Relaxed structures: PHF2

Hydrostatic pressure was applied to PHF2. The atoms and the lattice relaxed at each pressure.

PHF2 (P212121), relaxed in rev-vdW-DF2 (VASP):
{"group": "P2_12_12_1", "cell": {"a": 4.353, "b": 6.223, "c": 7.626}, "sites": [["F", "4a", 0.0346, 0.1287, 0.2568], ["F", "4a", 0.0441, 0.0837, 0.6469], ["H", "4a", 0.0051, 0.9477, 0.9963], ["P", "4a", 0.2165, 0.0963, 0.073]]}

PHF2 (P212121), relaxed in LDA (CP2K):
{"group": "P2_12_12_1", "cell": {"a": 4.011, "b": 5.916, "c": 7.295}, "sites": [["F", "4a", 0.0245, 0.1361, 0.2549], ["F", "4a", 0.0349, 0.0823, 0.6381], ["H", "4a", 0.0135, 0.4468, 0.5228], ["P", "4a", 0.2045, 0.1063, 0.0596]]}

PHF2 (P212121), at 1.5 GPa, relaxed in r2SCAN+D3(BJ) (VASP):
{"group": "P2_12_12_1", "cell": {"a": 4.131, "b": 5.927, "c": 7.313}, "sites": [["F", "4a", 0.026, 0.1354, 0.2591], ["F", "4a", 0.0374, 0.079, 0.6472], ["H", "4a", 0.0019, 0.4452, 0.5123], ["P", "4a", 0.2075, 0.1032, 0.0678]]}

PHF2 (P212121), at 1.5 GPa, relaxed in rev-vdW-DF2 (VASP):
{"group": "P2_12_12_1", "cell": {"a": 4.209, "b": 6.017, "c": 7.386}, "sites": [["F", "4a", 0.026, 0.1301, 0.2606], ["F", "4a", 0.0378, 0.0844, 0.6481], ["H", "4a", 0.0019, 0.4435, 0.5097], ["P", "4a", 0.2111, 0.0992, 0.0696]]}

PHF2 (P212121), at 1.5 GPa, relaxed in LDA (CP2K):
{"group": "P2_12_12_1", "cell": {"a": 3.935, "b": 5.798, "c": 7.148}, "sites": [["F", "4a", 0.0205, 0.1374, 0.2583], ["F", "4a", 0.0325, 0.083, 0.6401], ["H", "4a", 0.017, 0.4428, 0.5263], ["P", "4a", 0.1995, 0.108, 0.0579]]}

PHF2 (P212121), at 3 GPa, relaxed in r2SCAN+D3(BJ) (VASP):
{"group": "P2_12_12_1", "cell": {"a": 4.04, "b": 5.819, "c": 7.19}, "sites": [["F", "4a", 0.0219, 0.1364, 0.2609], ["F", "4a", 0.0342, 0.0797, 0.6471], ["H", "4a", 0.006, 0.443, 0.5167], ["P", "4a", 0.2034, 0.1052, 0.0652]]}

PHF2 (P212121), at 3 GPa, relaxed in rev-vdW-DF2 (VASP):
{"group": "P2_12_12_1", "cell": {"a": 4.118, "b": 5.892, "c": 7.24}, "sites": [["F", "4a", 0.0215, 0.1312, 0.263], ["F", "4a", 0.0338, 0.0847, 0.6487], ["H", "4a", 0.0063, 0.4409, 0.5137], ["P", "4a", 0.2075, 0.1013, 0.0672]]}

PHF2 (P212121), at 3 GPa, relaxed in LDA (CP2K):
{"group": "P2_12_12_1", "cell": {"a": 3.867, "b": 5.716, "c": 7.059}, "sites": [["F", "4a", 0.0177, 0.1388, 0.2597], ["F", "4a", 0.0305, 0.0835, 0.6401], ["H", "4a", 0.0199, 0.4401, 0.53], ["P", "4a", 0.1948, 0.1097, 0.0557]]}

PHF2 (P212121), at 6 GPa, relaxed in r2SCAN+D3(BJ) (VASP):
{"group": "P2_12_12_1", "cell": {"a": 3.91, "b": 5.676, "c": 7.026}, "sites": [["F", "4a", 0.0173, 0.1391, 0.2633], ["F", "4a", 0.0301, 0.08, 0.6466], ["H", "4a", 0.0116, 0.4398, 0.5235], ["P", "4a", 0.1959, 0.1088, 0.061]]}

PHF2 (P212121), at 6 GPa, relaxed in rev-vdW-DF2 (VASP):
{"group": "P2_12_12_1", "cell": {"a": 3.995, "b": 5.727, "c": 7.047}, "sites": [["F", "4a", 0.0163, 0.1334, 0.2663], ["F", "4a", 0.0289, 0.0847, 0.6493], ["H", "4a", 0.0122, 0.437, 0.5195], ["P", "4a", 0.201, 0.1046, 0.0633]]}

PHF2 (P212121), at 6 GPa, relaxed in LDA (CP2K):
{"group": "P2_12_12_1", "cell": {"a": 3.773, "b": 5.593, "c": 6.931}, "sites": [["F", "4a", 0.0139, 0.1402, 0.2623], ["F", "4a", 0.0269, 0.0836, 0.6403], ["H", "4a", 0.0222, 0.4352, 0.5354], ["P", "4a", 0.1869, 0.1123, 0.0528]]}
